Relaxed structures: GeSi7

One point defect at a time was put into GeSi7: Si vacancy (next to 1 Ge and 3 Si); Ge vacancy; Si interstitial. The perfect cell has 32 atoms. Its lattice was held, and the atoms relaxed.

A neutral Si vacancy (next to 1 Ge and 3 Si) in GeSi7 (P-43m), 32-atom cell, spin-polarized, relaxed in PBEsol (GPAW):
{"group": "R3m", "cell": {"a": 15.467, "c": 9.472}, "sites": [["Ge", "3a", 0, 0, 0.037], ["Ge", "9b", 0.1668, 0.3336, 0.3311], ["Si", "9b", 0.0004, 0.5002, 0.2531], ["Si", "9b", 0.082, 0.164, 0.9209], ["Si", "9b", 0.0825, 0.1649, 0.6683], ["Si", "9b", 0.1595, 0.0798, 0.3263], ["Si", "9b", 0.1626, 0.0813, 0.5768], ["Si", "18c", 0.0011, 0.2502, 0.9991], ["Si", "18c", 0.0863, 0.4176, 0.9144]]}

A neutral Ge vacancy in GeSi7 (P-43m), 32-atom cell, spin-polarized, relaxed in PBEsol (GPAW):
{"group": "I-43m", "cell": {"a": 10.937}, "sites": [["Ge", "6b", 0, 0, 0.5], ["Si", "8c", 0.1157, 0.1157, 0.8843], ["Si", "24g", 0.0001, 0.2464, 0.7536], ["Si", "24g", 0.1269, 0.3721, 0.6279]]}

A neutral Si interstitial in GeSi7 (P-43m), 32-atom cell, relaxed in PBEsol (GPAW):
{"group": "I-42m", "cell": {"a": 10.937, "c": 10.937}, "sites": [["Ge", "4d", 0, 0.5, 0.25], ["Ge", "4e", 0, 0, 0.2456], ["Si", "2b", 0, 0, 0.5], ["Si", "8f", 0, 0.2504, 0], ["Si", "8g", 0, 0.2515, 0.5], ["Si", "8i", 0.1276, 0.1276, 0.1218], ["Si", "8i", 0.1325, 0.1325, 0.6289], ["Si", "8i", 0.245, 0.245, 0.2557], ["Si", "16j", 0.1257, 0.3737, 0.877]]}
